Relaxed structures: Li2CuBr3

In Li2CuBr3, every Br atom was replaced by Cl or I. Each began in the structure of Li2CuBr3, and the atoms and the lattice relaxed within its symmetry.

Li2CuBr3 (P-3m1), unstable to distortion according to a learned potential, relaxed in PBEsol (VASP):
{"group": "P-3m1", "cell": {"a": 3.811, "c": 9.212}, "sites": [["Br", "1a", 0, 0, 0], ["Br", "2d", "1/3", "2/3", 0.3417], ["Cu", "1b", 0, 0, 0.5], ["Li", "2d", "1/3", "2/3", 0.8312]]}

Li2CuCl3 (P-3m1), held on the lattice of Li2CuBr3, relaxed in PBEsol (VASP):
{"group": "P-3m1", "cell": {"a": 3.811, "c": 9.212}, "sites": [["Cl", "1a", 0, 0, 0], ["Cl", "2d", "1/3", "2/3", 0.3478], ["Cu", "1b", 0, 0, 0.5], ["Li", "2d", "1/3", "2/3", 0.8274]]}
